Relaxed structures: IrRhCu6

One point defect at a time was put into IrRhCu6: Rh-on-Cu antisite (site 1 of 2); Ir-on-Cu antisite (site 1 of 2); C interstitial. The perfect cell has 24 atoms. Its lattice was held, and the atoms relaxed.

IrRhCu6 (P-6m2), relaxed in r2SCAN:
{"group": "P-6m2", "cell": {"a": 5.183, "c": 4.194}, "sites": [["Cu", "3j", 0.3281, 0.1641, 0], ["Cu", "3k", 0.1652, 0.3304, 0.5], ["Ir", "1c", "1/3", "2/3", 0], ["Rh", "1f", "2/3", "1/3", 0.5]]}

A neutral Rh-on-Cu antisite (site 1 of 2) in IrRhCu6 (P-6m2), 24-atom cell, relaxed in r2SCAN:
24
Lattice="2.5915 4.4886 -4.1938 2.5915 -4.4886 -4.1938 -5.183 0 -4.1938" pbc="T T T"
Cu -1.277 0.765 -10.478
Cu 1.278 -0.774 -8.366
Cu -1.264 -0.732 -8.392
Cu 3.917 -0.728 -8.383
Cu -0.023 1.486 -8.365
Ir 2.56 1.482 -8.367
Cu -1.316 3.726 -8.41
Rh -1.292 -3.739 -6.291
Rh -2.595 -1.456 -6.299
Cu 0.028 -1.466 -6.287
Rh 2.62 -1.48 -6.291
Cu -1.282 0.744 -6.294
Cu 1.29 0.724 -6.278
Cu -2.568 3 -6.297
Rh 0.033 2.97 -6.283
Cu 2.56 -2.994 -4.216
Cu 1.258 -0.754 -4.195
Cu -1.276 -0.737 -4.194
Ir -2.62 1.476 -4.214
Cu -0.024 1.466 -4.193
Ir 2.564 1.48 -4.194
Cu 0.004 -1.482 -2.094
Cu -1.256 0.757 -2.1
Cu 1.272 0.755 -2.109

A neutral Ir-on-Cu antisite (site 1 of 2) in IrRhCu6 (P-6m2), 24-atom cell, relaxed in r2SCAN:
24
Lattice="2.5915 4.4886 -4.1938 2.5915 -4.4886 -4.1938 -5.183 0 -4.1938" pbc="T T T"
Cu -1.267 0.76 -10.479
Cu 1.271 -0.782 -8.367
Cu -1.272 -0.733 -8.39
Cu -0.032 1.482 -8.362
Ir 2.548 1.477 -8.373
Cu -1.324 3.72 -8.413
Ir -1.276 -3.729 -6.291
Rh -2.586 -1.461 -6.293
Cu 0.037 -1.451 -6.287
Rh 2.622 -1.479 -6.291
Cu 1.294 0.725 -6.276
Cu -1.285 0.752 -6.293
Cu -2.567 3.011 -6.296
Rh 0.033 2.979 -6.289
Cu 2.549 -2.997 -4.214
Cu 1.258 -0.759 -4.189
Cu -1.267 -0.731 -4.194
Ir -2.63 1.468 -4.208
Cu -0.028 1.469 -4.198
Ir 2.557 1.476 -4.194
Cu 1.321 3.754 -4.192
Cu 0.009 -1.489 -2.095
Cu -1.238 0.757 -2.101
Cu 1.275 0.758 -2.112

A neutral C interstitial in IrRhCu6 (P-6m2), 24-atom cell, relaxed in r2SCAN:
25
Lattice="2.5915 4.4886 -4.1938 2.5915 -4.4886 -4.1938 -5.183 0 -4.1938" pbc="T T T"
Cu -0.041 -1.464 -10.517
Cu 1.179 0.784 -10.418
Cu -1.426 3.721 -8.462
Cu -2.596 -2.981 -8.374
Cu -1.27 -0.733 -8.395
Cu 1.271 -0.718 -8.361
Cu 3.877 -0.743 -8.377
Cu -0.012 1.462 -8.379
Ir 2.6 1.489 -8.379
Rh -2.594 -1.49 -6.299
Cu 0.014 -1.472 -6.294
Rh 2.596 -1.49 -6.287
Cu -3.87 0.746 -6.304
Cu -1.277 0.727 -6.315
Cu 1.278 0.739 -6.281
Cu 3.871 0.749 -6.289
Rh -0.037 2.975 -6.262
Cu 2.596 2.968 -6.304
Cu -1.175 -0.787 -4.252
Cu 1.303 -0.744 -4.192
Ir -2.558 1.531 -4.23
Cu 0.038 1.466 -4.171
Ir 2.584 1.484 -4.196
C -2.594 0 -3.154
Cu -1.168 0.758 -2.022
